Relaxed structures: Co4Al3Ge

In Co4Al3Ge, every Ge atom was replaced by Si or Sn. Each began in the structure of Co4Al3Ge, and the atoms and the lattice relaxed within its symmetry.

Co4Al3Ge (P4/mmm), spin-polarized, relaxed in LDA (VASP) (doubtful):
{"group": "P4/mmm", "cell": {"a": 2.836, "c": 11.046}, "sites": [["Al", "1c", 0.5, 0.5, 0], ["Al", "2h", 0.5, 0.5, 0.2487], ["Co", "2g", 0, 0, 0.1258], ["Co", "2g", 0, 0, 0.3801], ["Ge", "1d", 0.5, 0.5, 0.5]]}

Co4Al3Si (P4/mmm), spin-polarized, relaxed in LDA (VASP) (doubtful):
{"group": "P4/mmm", "cell": {"a": 2.788, "c": 11.076}, "sites": [["Al", "1c", 0.5, 0.5, 0], ["Al", "2h", 0.5, 0.5, 0.2524], ["Co", "2g", 0, 0, 0.1275], ["Co", "2g", 0, 0, 0.385], ["Si", "1d", 0.5, 0.5, 0.5]]}

Co4Al3Si (P4/mmm), spin-polarized, relaxed in HSE06 (our DFT code) (doubtful):
{"group": "P4/mmm", "cell": {"a": 2.81, "c": 11.283}, "sites": [["Al", "1c", 0.5, 0.5, 0], ["Al", "2h", 0.5, 0.5, 0.2514], ["Co", "2g", 0, 0, 0.1274], ["Co", "2g", 0, 0, 0.3856], ["Si", "1d", 0.5, 0.5, 0.5]]}

Co4Al3Sn (P4/mmm), relaxed in LDA (VASP):
{"group": "P4/mmm", "cell": {"a": 2.823, "c": 11.875}, "sites": [["Al", "1c", 0.5, 0.5, 0], ["Al", "2h", 0.5, 0.5, 0.2357], ["Co", "2g", 0, 0, 0.1174], ["Co", "2g", 0, 0, 0.3549], ["Sn", "1d", 0.5, 0.5, 0.5]]}

Co4Al3Sn (P4/mmm), relaxed in r2SCAN (our DFT code):
{"group": "P4/mmm", "cell": {"a": 2.843, "c": 12.027}, "sites": [["Al", "1c", 0.5, 0.5, 0], ["Al", "2h", 0.5, 0.5, 0.2353], ["Co", "2g", 0, 0, 0.1171], ["Co", "2g", 0, 0, 0.3541], ["Sn", "1d", 0.5, 0.5, 0.5]]}

Co4Al3Sn (P4/mmm), relaxed in HSE06 (our DFT code):
{"group": "P4/mmm", "cell": {"a": 2.821, "c": 12.042}, "sites": [["Al", "1c", 0.5, 0.5, 0], ["Al", "2h", 0.5, 0.5, 0.2349], ["Co", "2g", 0, 0, 0.1164], ["Co", "2g", 0, 0, 0.3527], ["Sn", "1d", 0.5, 0.5, 0.5]]}

Co4Al3Sn (P4/mmm), held on the lattice of Co4Al3Ge, spin-polarized, relaxed in PBEsol (our DFT code):
{"group": "P4/mmm", "cell": {"a": 2.836, "c": 11.322}, "sites": [["Al", "1c", 0.5, 0.5, 0], ["Al", "2h", 0.5, 0.5, 0.2382], ["Co", "2g", 0, 0, 0.1187], ["Co", "2g", 0, 0, 0.3577], ["Sn", "1d", 0.5, 0.5, 0.5]]}

Co4Al3Sn (P4/mmm), held on the lattice of Co4Al3Ge, spin-polarized, relaxed in LDA (VASP):
{"group": "P4/mmm", "cell": {"a": 2.836, "c": 11.045}, "sites": [["Al", "1c", 0.5, 0.5, 0], ["Al", "2h", 0.5, 0.5, 0.2383], ["Co", "2g", 0, 0, 0.1191], ["Co", "2g", 0, 0, 0.3584], ["Sn", "1d", 0.5, 0.5, 0.5]]}

Co4Al3Sn (P4/mmm), held on the lattice of Co4Al3Ge, spin-polarized, relaxed in r2SCAN (our DFT code) (doubtful):
{"group": "P4/mmm", "cell": {"a": 2.842, "c": 11.343}, "sites": [["Al", "1c", 0.5, 0.5, 0], ["Al", "2h", 0.5, 0.5, 0.2387], ["Co", "2g", 0, 0, 0.1191], ["Co", "2g", 0, 0, 0.3592], ["Sn", "1d", 0.5, 0.5, 0.5]]}

Co4Al3Sn (P4/mmm), held on the lattice of Co4Al3Ge, spin-polarized, relaxed in HSE06 (our DFT code) (doubtful):
{"group": "P4/mmm", "cell": {"a": 2.853, "c": 11.324}, "sites": [["Al", "1c", 0.5, 0.5, 0], ["Al", "2h", 0.5, 0.5, 0.2376], ["Co", "2g", 0, 0, 0.1191], ["Co", "2g", 0, 0, 0.36], ["Sn", "1d", 0.5, 0.5, 0.5]]}
